Relaxed structures: SnSb2S2Te2

A uniaxial stress strained SnSb2S2Te2 along [1-100]. Positive strain is tensile. Indices refer to the conventional cell of the ordered crystal (R3m). The atoms and the rest of the lattice relaxed, so that the only stress is the imposed one.

SnSb2S2Te2 (R3m), relaxed in r2SCAN+rVV10 (our DFT code):
{"group": "R3m", "cell": {"a": 4.142, "c": 39.991}, "sites": [["S", "3a", 0, 0, 0.2996], ["S", "3a", 0, 0, 0.707], ["Sb", "3a", 0, 0, 0.0002], ["Sb", "3a", 0, 0, 0.4171], ["Sn", "3a", 0, 0, 0.5788], ["Te", "3a", 0, 0, 0.1272], ["Te", "3a", 0, 0, 0.8702]]}

SnSb2S2Te2 (R3m), relaxed in rVV10 (our DFT code):
{"group": "R3m", "cell": {"a": 4.225, "c": 40.09}, "sites": [["S", "3a", 0, 0, 0.2927], ["S", "3a", 0, 0, 0.7012], ["Sb", "3a", 0, 0, 0.5812], ["Sb", "3a", 0, 0, 0.9999], ["Sn", "3a", 0, 0, 0.4225], ["Te", "3a", 0, 0, 0.1319], ["Te", "3a", 0, 0, 0.8707]]}

SnSb2S2Te2 (R3m), relaxed in LDA (VASP):
{"group": "R3m", "cell": {"a": 4.113, "c": 38.037}, "sites": [["S", "3a", 0, 0, 0.2931], ["S", "3a", 0, 0, 0.7031], ["Sb", "3a", 0, 0, 0.0004], ["Sb", "3a", 0, 0, 0.5817], ["Sn", "3a", 0, 0, 0.4206], ["Te", "3a", 0, 0, 0.1319], ["Te", "3a", 0, 0, 0.8692]]}

SnSb2S2Te2 (R3m), +0.8% uniaxial strain along [1-100], relaxed in r2SCAN+rVV10 (our DFT code):
{"group": "Cm", "cell": {"a": 7.232, "b": 4.134, "c": 13.473, "beta": 100.0}, "sites": [["S", "2a", 0.2075, 0.5, 0.1207], ["S", "2a", 0.3, 0, 0.8984], ["Sb", "2a", 0.4159, 0, 0.251], ["Sb", "2a", 0.4975, 0.5, 0.0003], ["Sn", "2a", 0.0803, 0.5, 0.7369], ["Te", "2a", 0.1267, 0, 0.3815], ["Te", "2a", 0.3721, 0.5, 0.6111]]}

SnSb2S2Te2 (R3m), +0.8% uniaxial strain along [1-100], relaxed in rVV10 (our DFT code):
{"group": "Cm", "cell": {"a": 7.376, "b": 4.216, "c": 13.53, "beta": 100.16}, "sites": [["S", "2a", 0.2083, 0.5, 0.1217], ["S", "2a", 0.2997, 0, 0.8965], ["Sb", "2a", 0.4172, 0, 0.2564], ["Sb", "2a", 0.4963, 0.5, 0.0002], ["Sn", "2a", 0.0794, 0.5, 0.7327], ["Te", "2a", 0.1286, 0, 0.3881], ["Te", "2a", 0.3705, 0.5, 0.6044]]}

SnSb2S2Te2 (R3m), +0.8% uniaxial strain along [1-100], relaxed in LDA (VASP):
{"group": "Cm", "cell": {"a": 7.181, "b": 4.104, "c": 12.846, "beta": 100.46}, "sites": [["S", "2a", 0.2069, 0.5, 0.1207], ["S", "2a", 0.297, 0, 0.8906], ["Sb", "2a", 0.418, 0, 0.2549], ["Sb", "2a", 0.4996, 0.5, 0.9988], ["Sn", "2a", 0.0798, 0.5, 0.7383], ["Te", "2a", 0.1304, 0, 0.3924], ["Te", "2a", 0.3683, 0.5, 0.6042]]}

SnSb2S2Te2 (R3m), +1.6% uniaxial strain along [1-100], relaxed in r2SCAN+rVV10 (our DFT code):
{"group": "Cm", "cell": {"a": 7.289, "b": 4.13, "c": 13.428, "beta": 99.84}, "sites": [["S", "2a", 0.2117, 0.5, 0.1212], ["S", "2a", 0.3002, 0, 0.898], ["Sb", "2a", 0.4116, 0, 0.2515], ["Sb", "2a", 0.4758, 0.5, 0.0005], ["Sn", "2a", 0.09, 0.5, 0.7363], ["Te", "2a", 0.1276, 0, 0.382], ["Te", "2a", 0.3832, 0.5, 0.6105]]}

SnSb2S2Te2 (R3m), +1.6% uniaxial strain along [1-100], relaxed in rVV10 (our DFT code):
{"group": "Cm", "cell": {"a": 7.434, "b": 4.208, "c": 13.483, "beta": 99.94}, "sites": [["S", "2a", 0.2119, 0.5, 0.1219], ["S", "2a", 0.3013, 0, 0.8962], ["Sb", "2a", 0.4139, 0, 0.2567], ["Sb", "2a", 0.4832, 0.5, 0.0002], ["Sn", "2a", 0.0845, 0.5, 0.7325], ["Te", "2a", 0.1282, 0, 0.3884], ["Te", "2a", 0.377, 0.5, 0.6041]]}

SnSb2S2Te2 (R3m), +1.6% uniaxial strain along [1-100], relaxed in LDA (VASP):
{"group": "Cm", "cell": {"a": 7.238, "b": 4.094, "c": 12.797, "beta": 100.31}, "sites": [["S", "2a", 0.2069, 0.5, 0.1205], ["S", "2a", 0.2972, 0, 0.8908], ["Sb", "2a", 0.4176, 0, 0.2547], ["Sb", "2a", 0.4992, 0.5, 0.9988], ["Sn", "2a", 0.0802, 0.5, 0.7385], ["Te", "2a", 0.1301, 0, 0.3922], ["Te", "2a", 0.3688, 0.5, 0.6044]]}

SnSb2S2Te2 (R3m), +2.4% uniaxial strain along [1-100], relaxed in r2SCAN+rVV10 (our DFT code):
{"group": "Cm", "cell": {"a": 7.346, "b": 4.126, "c": 13.384, "beta": 99.72}, "sites": [["S", "2a", 0.2131, 0.5, 0.1215], ["S", "2a", 0.3005, 0, 0.8975], ["Sb", "2a", 0.4101, 0, 0.2519], ["Sb", "2a", 0.4684, 0.5, 0.0005], ["Sn", "2a", 0.0933, 0.5, 0.7359], ["Te", "2a", 0.1278, 0, 0.3824], ["Te", "2a", 0.3869, 0.5, 0.6102]]}

SnSb2S2Te2 (R3m), +2.4% uniaxial strain along [1-100], relaxed in rVV10 (our DFT code):
{"group": "Cm", "cell": {"a": 7.493, "b": 4.203, "c": 13.439, "beta": 99.8}, "sites": [["S", "2a", 0.2141, 0.5, 0.1221], ["S", "2a", 0.3024, 0, 0.8957], ["Sb", "2a", 0.412, 0, 0.2571], ["Sb", "2a", 0.4748, 0.5, 0.0003], ["Sn", "2a", 0.0877, 0.5, 0.7322], ["Te", "2a", 0.128, 0, 0.3887], ["Te", "2a", 0.3811, 0.5, 0.6039]]}

SnSb2S2Te2 (R3m), +2.4% uniaxial strain along [1-100], relaxed in LDA (VASP):
{"group": "Cm", "cell": {"a": 7.295, "b": 4.086, "c": 12.744, "beta": 100.19}, "sites": [["S", "2a", 0.2068, 0.5, 0.1205], ["S", "2a", 0.2975, 0, 0.8909], ["Sb", "2a", 0.4172, 0, 0.2546], ["Sb", "2a", 0.4993, 0.5, 0.9988], ["Sn", "2a", 0.0805, 0.5, 0.7386], ["Te", "2a", 0.1297, 0, 0.3922], ["Te", "2a", 0.369, 0.5, 0.6044]]}

SnSb2S2Te2 (R3m), +2.4% uniaxial strain along [1-100], other dimensions held, relaxed in r2SCAN+rVV10 (our DFT code):
{"group": "Cm", "cell": {"a": 7.347, "b": 4.142, "c": 13.543, "beta": 100.42}, "sites": [["S", "2a", 0.2143, 0.5, 0.1217], ["S", "2a", 0.2978, 0, 0.899], ["Sb", "2a", 0.4118, 0, 0.2508], ["Sb", "2a", 0.4634, 0.5, 0.0009], ["Sn", "2a", 0.0943, 0.5, 0.736], ["Te", "2a", 0.1327, 0, 0.38], ["Te", "2a", 0.3857, 0.5, 0.6116]]}

SnSb2S2Te2 (R3m), +2.4% uniaxial strain along [1-100], other dimensions held, relaxed in rVV10 (our DFT code):
{"group": "Cm", "cell": {"a": 7.494, "b": 4.225, "c": 13.596, "beta": 100.59}, "sites": [["S", "2a", 0.2152, 0.5, 0.1223], ["S", "2a", 0.2995, 0, 0.8971], ["Sb", "2a", 0.4134, 0, 0.2563], ["Sb", "2a", 0.4702, 0.5, 0.0007], ["Sn", "2a", 0.089, 0.5, 0.7319], ["Te", "2a", 0.1326, 0, 0.3868], ["Te", "2a", 0.3801, 0.5, 0.6049]]}

SnSb2S2Te2 (R3m), +2.4% uniaxial strain along [1-100], other dimensions held, relaxed in LDA (VASP):
{"group": "Cm", "cell": {"a": 7.295, "b": 4.113, "c": 12.908, "beta": 100.86}, "sites": [["S", "2a", 0.2072, 0.5, 0.1204], ["S", "2a", 0.2957, 0, 0.8925], ["Sb", "2a", 0.4196, 0, 0.2534], ["Sb", "2a", 0.4997, 0.5, 0.999], ["Sn", "2a", 0.0787, 0.5, 0.7388], ["Te", "2a", 0.1335, 0, 0.3896], ["Te", "2a", 0.3655, 0.5, 0.6062]]}
